Relaxed structures: CaAg4Zn2

Films of CaAg4Zn2 were cut with (100) or (101) faces. Each has the bulk's composition, and bare surfaces. Indices refer to the conventional cell of the ordered crystal (I4/mmm). The in-plane lattice was held at the bulk's, and all atoms relaxed.

CaAg4Zn2 (I4/mmm), relaxed in PBEsol:
{"group": "I4/mmm", "cell": {"a": 6.909, "c": 5.23}, "sites": [["Ag", "8h", 0.1977, 0.1977, 0.5], ["Ca", "2a", 0, 0, 0], ["Zn", "4d", 0, 0.5, 0.25]]}

CaAg4Zn2 (I4/mmm), relaxed in r2SCAN+rVV10:
{"group": "I4/mmm", "cell": {"a": 6.928, "c": 5.251}, "sites": [["Ag", "8h", 0.1978, 0.1978, 0.5], ["Ca", "2a", 0, 0, 0], ["Zn", "4d", 0, 0.5, 0.25]]}

The (100) surface of CaAg4Zn2 (I4/mmm), 10.4 Å film, relaxed in r2SCAN:
21
Lattice="6.9728 0 0 0 5.2784 0 0 0 22.6543" pbc="T T F"
Ag 2.045 0 6.525
Ag 4.928 0 6.525
Ca 3.486 2.639 7.617
Zn 0 1.322 7.959
Zn 0 3.956 7.959
Ag 2.114 0 9.241
Ag 4.858 0 9.241
Ag 1.426 2.639 9.935
Ag 5.547 2.639 9.935
Ca 0 0 11.327
Zn 3.486 1.308 11.327
Zn 3.486 3.97 11.327
Ag 1.426 2.639 12.719
Ag 5.547 2.639 12.719
Ag 2.114 0 13.413
Ag 4.858 0 13.413
Zn 0 1.322 14.696
Zn 0 3.956 14.696
Ca 3.486 2.639 15.038
Ag 2.045 0 16.129
Ag 4.928 0 16.129

The (100) surface of CaAg4Zn2 (I4/mmm), 10.4 Å film, relaxed in PBEsol:
21
Lattice="6.9092 0 0 0 5.2303 0 0 0 22.6543" pbc="T T F"
Ag 2.024 0 6.572
Ag 4.885 0 6.572
Ca 3.455 2.615 7.667
Zn 0 1.307 7.987
Zn 0 3.924 7.987
Ag 2.097 0 9.265
Ag 4.812 0 9.265
Ag 1.41 2.615 9.948
Ag 5.499 2.615 9.948
Ca 0 0 11.327
Zn 3.455 1.3 11.327
Zn 3.455 3.93 11.327
Ag 1.41 2.615 12.706
Ag 5.499 2.615 12.706
Ag 2.097 0 13.39
Ag 4.812 0 13.39
Zn 0 1.307 14.667
Zn 0 3.924 14.667
Ca 3.455 2.615 14.987
Ag 2.024 0 16.082
Ag 4.885 0 16.082

The (100) surface of CaAg4Zn2 (I4/mmm), 10.4 Å film, relaxed in r2SCAN+rVV10:
21
Lattice="6.9289 0 0 0 5.2495 0 0 0 22.6543" pbc="T T F"
Ag 2.026 0 6.543
Ag 4.903 0 6.543
Ca 3.464 2.625 7.626
Zn 0 1.317 7.971
Zn 0 3.933 7.971
Ag 2.101 0 9.251
Ag 4.828 0 9.251
Ag 1.419 2.625 9.943
Ag 5.51 2.625 9.943
Ca 0 0 11.327
Zn 3.464 1.301 11.327
Zn 3.464 3.948 11.327
Ag 1.419 2.625 12.711
Ag 5.51 2.625 12.711
Ag 2.101 0 13.403
Ag 4.828 0 13.403
Zn 0 1.317 14.683
Zn 0 3.933 14.683
Ca 3.464 2.625 15.028
Ag 2.026 0 16.111
Ag 4.903 0 16.111

The (101) surface of CaAg4Zn2 (I4/mmm), 12.5 Å film, relaxed in r2SCAN:
21
Lattice="5.5924 -0.0064 0 -1.2393 5.4534 0 0 0 23.8483" pbc="T T F"
Ag 0.462 1.366 6.476
Ag 3.123 4.695 6.476
Zn 0.431 4.119 6.761
Ca 3.115 1.974 7.66
Zn -0.878 5.164 8.796
Ag 0.169 2.537 9.012
Ag 1.916 4.723 9.012
Ag 1.902 1.192 10.649
Ag 3.61 3.329 10.649
Zn 4.688 0.717 10.878
Ca 0.656 3.939 11.924
Zn 3.455 1.702 12.97
Ag 0.649 1.233 13.199
Ag 3.294 4.542 13.199
Ag -0.605 3.155 14.836
Ag 1.142 5.341 14.836
Zn 2.189 2.714 15.052
Ca 5.028 0.444 16.189
Zn 0.881 3.759 17.088
Ag 2.089 1.059 17.372
Ag 3.781 3.176 17.372

The (101) surface of CaAg4Zn2 (I4/mmm), 12.5 Å film, relaxed in PBEsol:
21
Lattice="5.5414 -0.0063 0 -1.228 5.4037 0 0 0 23.8483" pbc="T T F"
Ag 0.475 1.341 6.526
Ag 3.11 4.638 6.526
Zn 0.427 4.081 6.789
Ca 3.096 1.948 7.711
Zn -0.867 5.115 8.825
Ag 0.172 2.513 9.033
Ag 1.9 4.676 9.033
Ag 1.885 1.177 10.662
Ag 3.581 3.299 10.662
Zn 4.647 0.708 10.888
Ca 0.65 3.903 11.924
Zn 3.422 1.688 12.961
Ag 0.642 1.226 13.186
Ag 3.26 4.501 13.186
Ag -0.601 3.13 14.815
Ag 1.128 5.293 14.815
Zn 2.166 2.691 15.024
Ca 4.972 0.448 16.137
Zn 0.872 3.725 17.059
Ag 2.052 1.061 17.322
Ag 3.731 3.162 17.322

The (101) surface of CaAg4Zn2 (I4/mmm), 12.5 Å film, relaxed in r2SCAN+rVV10:
21
Lattice="5.5582 -0.0071 0 -1.2325 5.4198 0 0 0 23.8483" pbc="T T F"
Ag 0.464 1.358 6.495
Ag 3.103 4.661 6.495
Zn 0.419 4.1 6.777
Ca 3.099 1.958 7.678
Zn -0.875 5.134 8.81
Ag 0.167 2.521 9.024
Ag 1.904 4.694 9.024
Ag 1.889 1.182 10.657
Ag 3.589 3.31 10.657
Zn 4.66 0.711 10.884
Ca 0.651 3.915 11.924
Zn 3.433 1.691 12.965
Ag 0.646 1.227 13.192
Ag 3.271 4.512 13.192
Ag -0.602 3.135 14.824
Ag 1.135 5.308 14.824
Zn 2.177 2.695 15.038
Ca 4.994 0.444 16.17
Zn 0.883 3.729 17.072
Ag 2.071 1.051 17.353
Ag 3.757 3.161 17.353
